Crystal record: YSc2N3 (Cmcm)

The starting structure is that of YAl2N3 (Cmc2_1), with Al replaced by Sc.

How was it computed?
The geometry is from PBE (420 eV cutoff) under symmetry constraints. Single-point runs followed with the hybrid HSE06. Values from the machine-learned potential PET-OMat-S and r2SCAN follow a separate relaxation.

Computing times, on virtual CPUs of a shared Intel Xeon (Granite Rapids) server
Method | k-points | One run
PBE | 4×4×5 | 57 s on 1 CPU
r2SCAN | 4×4×5 | 30 s on 1 CPU
HSE06 | 3×3×3 | 4.6 min on 1 CPU
PET-OMat-S | n/a | under 1 s on 1 CPU
One run is the wall time to compute the 12-atom cell from scratch, at fixed geometry with those k-points, plus any analysis of its bands, orbitals and charges, which differs between methods.

Where are the atoms?
The crystal is orthorhombic, Cmcm (No. 63), with a = 11.486 Å, b = 6.596 Å, c = 4.678 Å. Its sites are N 8g (0.3249, 0.341, 1/4), 4c (0, 0.315, 1/4); Sc 8g (0.1707, 0.163, 1/4); Y 4c (0, 0.675, 1/4). Y has 5 N at 2.29 to 2.38 Å; Sc has 5 N at 2.12 to 2.34 Å.

What is known of its stability?
At 0 K, PBE finds it unstable, with imaginary vibration at the zone centre (down to 54i cm⁻¹), though r2SCAN finds no imaginary vibration at the zone centre.

What does the calculation predict?
Property | PBE | HSE06 | PET-OMat-S | r2SCAN
Band gap (eV) | 0.55 | 1.55 | n/a | 0.91
Formation energy (eV/atom) | −1.705 | n/a | −1.781 | −1.975
Volume per atom (Å³) | 14.77 | n/a | 14.83 | 14.64
Bulk modulus (GPa) | 148 | n/a | 146 | 157
Harmonic-mean electron mass (m_e) | 0.373 | n/a | n/a | 0.402
Harmonic-mean hole mass (m_e) | 0.35 | n/a | n/a | 0.36
Shear modulus (GPa) | 61 | n/a | 66 | 65
Highest TO phonon at Γ (cm⁻¹) | 596 | n/a | 597 | 619

In PBE the gap is direct; the valence edge is mainly N p; the conduction edge is mainly Sc d and Y d.